Computed properties of Ba2TiReO6 (Fm-3m)

Ba2TiReO6 was modelled from Sr2TiReO6 (Fm-3m; itself made from Sr2CrReO6 by substitution) by replacing Sr by Ba.

How was it computed?
Quantum ESPRESSO relaxed the cell in PBEsol, with PseudoDojo 0.4.1 norm-conserving PBEsol pseudopotentials, cutoffs of 80 Ry for the orbitals and 320 Ry for the density, and Gaussian smearing of 0.1 eV. That geometry also served for r2SCAN (VASP). A copy was also relaxed with the machine-learned potential MACE-MPA-0.

Computing times, on virtual CPUs of a shared server
Method | k-points | One run
PBEsol (Quantum ESPRESSO) | 7×7×7 | 2.3 min on 8 CPUs
r2SCAN (VASP) | 7×7×7 | not given
MACE-MPA-0 | n/a | under 1 s on 1 CPU
One run is the wall time to compute the 10-atom cell from scratch, at fixed geometry with those k-points, plus any analysis of its bands, orbitals and charges, which differs between methods.

The density of states is a broadened average over interpolated bands, and can be 20% or more from the value at the Fermi level itself. PBEsol often misses the gap of magnetic compounds like this one. The spins were started parallel, and another order may lie lower.

Where are the atoms?
The crystal is cubic, Fm-3m (No. 225), with a = 7.963 Å. Its sites are O 24e (0, 0, 0.249); Ti 4b (0, 0, 1/2); Ba 8c (1/4, 1/4, 1/4); Re 4a (0, 0, 0).

What is known of its stability?
At 0 K, MACE-MPA-0 finds no imaginary vibration in a supercell of 80 atoms.

What does the calculation predict?
Formation energy (eV/atom): PBEsol gives −2.693, MACE-MPA-0 gives −2.681
Spin moment per atom (μB): PBEsol gives 0.04, r2SCAN gives 0.22
Volume per atom (Å³): PBEsol gives 12.62, MACE-MPA-0 gives 13.47
Bulk modulus (GPa): MACE-MPA-0 gives 163
Density of states at E_F (states/eV per atom): PBEsol gives 0.44, r2SCAN gives 0.29

It has no band gap in PBEsol, and the states at the Fermi level are mainly Re d and O p.